Relaxed structures: TaP

Films of TaP with (110) faces were cut to different thicknesses. Each has the bulk's composition, and bare surfaces. The in-plane lattice was held at the bulk's, and all atoms relaxed.

The (110) surface of TaP (I41md), 3.5 Å film, relaxed in PBEsol (VASP):
6
Lattice="4.6821 0 0 -2.341 5.6444 0 0 0 15.341" pbc="T T F"
P -0.065 3.854 6.269
Ta 2.243 2.844 6.869
P 3.512 0.811 7.67
Ta -1.171 5.57 7.67
Ta 0.098 2.844 8.472
P 2.406 3.854 9.072
